Relaxed structures: NbSe2

In a sheet of NbSe2, every Nb atom was replaced by V or Ta. Each began in the structure of NbSe2, and the atoms and the in-plane lattice relaxed within its symmetry.

A sheet of VSe2, held on the lattice of NbSe2, spin-polarized, relaxed in PBE (GPAW):
3
Lattice="3.479 0 0 -1.7395 3.0129 0 0 0 16.3731" pbc="T T F"
Se 1.74 1.004 6.661
V 0 0 8.187
Se 0 2.009 9.712
